Relaxed structures: ScGaN2

In ScGaN2, every Sc atom was replaced by Al or In. Each began in the structure of ScGaN2, and the atoms and the lattice relaxed within its symmetry.

ScGaN2 (R-3m), relaxed in optB86b-vdW (VASP):
{"group": "R-3m", "cell": {"a": 3.123, "c": 14.844}, "sites": [["Ga", "3a", 0, 0, 0], ["N", "6c", 0, 0, 0.2531], ["Sc", "3b", 0, 0, 0.5]]}

AlGaN2 (R-3m), relaxed in optB86b-vdW (VASP):
{"group": "R-3m", "cell": {"a": 2.936, "c": 14.389}, "sites": [["Al", "3b", 0, 0, 0.5], ["Ga", "3a", 0, 0, 0], ["N", "6c", 0, 0, 0.2463]]}

InGaN2 (R-3m), relaxed in optB86b-vdW (VASP):
{"group": "R-3m", "cell": {"a": 3.156, "c": 15.543}, "sites": [["Ga", "3a", 0, 0, 0], ["In", "3b", 0, 0, 0.5], ["N", "6c", 0, 0, 0.2581]]}

InGaN2 (R-3m), held on the lattice of ScGaN2, relaxed in optB86b-vdW (VASP):
{"group": "R-3m", "cell": {"a": 3.123, "c": 14.845}, "sites": [["Ga", "3a", 0, 0, 0], ["In", "3b", 0, 0, 0.5], ["N", "6c", 0, 0, 0.2581]]}

InGaN2 (R-3m), held on the lattice of ScGaN2, relaxed in r2SCAN (GPAW):
{"group": "R-3m", "cell": {"a": 3.114, "c": 14.851}, "sites": [["Ga", "3a", 0, 0, 0], ["In", "3b", 0, 0, 0.5], ["N", "6c", 0, 0, 0.2574]]}
